Relaxed structures: Sn3As2Se6

In Sn3As2Se6, every As atom was replaced by P or Bi. Each began in the structure of Sn3As2Se6, and the atoms and the lattice relaxed within its symmetry.

Sn3As2Se6 (P-3), relaxed in PBEsol (VASP):
{"group": "P-3", "cell": {"a": 7.212, "c": 6.678}, "sites": [["As", "2d", "1/3", "2/3", 0.0647], ["Se", "6g", 0.066, 0.7071, 0.257], ["Sn", "1a", 0, 0, 0], ["Sn", "2d", "1/3", "2/3", 0.5755]]}

Sn3As2Se6 (P-3), relaxed in r2SCAN-L (VASP):
{"group": "P-3", "cell": {"a": 7.303, "c": 6.841}, "sites": [["As", "2d", "1/3", "2/3", 0.0866], ["Se", "6g", 0.082, 0.7259, 0.2707], ["Sn", "1a", 0, 0, 0], ["Sn", "2d", "1/3", "2/3", 0.5887]]}

Sn3P2Se6 (P-3), relaxed in PBEsol (VASP):
{"group": "P-3", "cell": {"a": 7.205, "c": 6.474}, "sites": [["P", "2d", "1/3", "2/3", 0.1024], ["Se", "6g", 0.0896, 0.7273, 0.2735], ["Sn", "1a", 0, 0, 0], ["Sn", "2d", "1/3", "2/3", 0.6388]]}

Sn3P2Se6 (P-3), relaxed in r2SCAN-L (VASP):
{"group": "P-3", "cell": {"a": 7.297, "c": 6.615}, "sites": [["P", "2d", "1/3", "2/3", 0.1092], ["Se", "6g", 0.0917, 0.7271, 0.2723], ["Sn", "1a", 0, 0, 0], ["Sn", "2d", "1/3", "2/3", 0.6529]]}

Sn3Bi2Se6 (P-31m), relaxed in r2SCAN-L (VASP) (doubtful: the cell's symmetry or starting geometry may have kept it from a lower structure):
{"group": "P-31m", "cell": {"a": 7.187, "c": 7.386}, "sites": [["Bi", "2c", "1/3", "2/3", 0], ["Se", "6k", 0, 0.3398, 0.7572], ["Sn", "1a", 0, 0, 0], ["Sn", "2d", "1/3", "2/3", 0.5]]}

Sn3P2Se6 (P-3), held on the lattice of Sn3As2Se6, relaxed in r2SCAN (VASP):
{"group": "P-3", "cell": {"a": 7.295, "c": 6.808}, "sites": [["P", "2d", "1/3", "2/3", 0.1132], ["Se", "6g", 0.0885, 0.7233, 0.2632], ["Sn", "1a", 0, 0, 0], ["Sn", "2d", "1/3", "2/3", 0.6857]]}

Sn3P2Se6 (P-3), held on the lattice of Sn3As2Se6, relaxed in PBEsol (VASP):
{"group": "P-3", "cell": {"a": 7.212, "c": 6.679}, "sites": [["P", "2d", "1/3", "2/3", 0.1034], ["Se", "6g", 0.0902, 0.7272, 0.2717], ["Sn", "1a", 0, 0, 0], ["Sn", "2d", "1/3", "2/3", 0.6321]]}

Sn3P2Se6 (P-3), held on the lattice of Sn3As2Se6, relaxed in r2SCAN-L (VASP):
{"group": "P-3", "cell": {"a": 7.302, "c": 6.84}, "sites": [["P", "2d", "1/3", "2/3", 0.1133], ["Se", "6g", 0.0893, 0.7248, 0.2654], ["Sn", "1a", 0, 0, 0], ["Sn", "2d", "1/3", "2/3", 0.6849]]}
